Relaxed structures: InAl2PAs2

In InAl2PAs2, every P atom was replaced by N or Sb. Each began in the structure of InAl2PAs2, and the atoms and the lattice relaxed within its symmetry.

InAl2SbAs2 (Imm2), relaxed in PBE (VASP):
{"group": "Imm2", "cell": {"a": 4.253, "b": 4.282, "c": 18.114}, "sites": [["Al", "2a", 0, 0, 0.3296], ["Al", "2a", 0, 0, 0.6787], ["As", "2b", 0, 0.5, 0.2548], ["As", "2b", 0, 0.5, 0.9036], ["In", "2a", 0, 0, 0.9915], ["Sb", "2b", 0, 0.5, 0.5918]]}
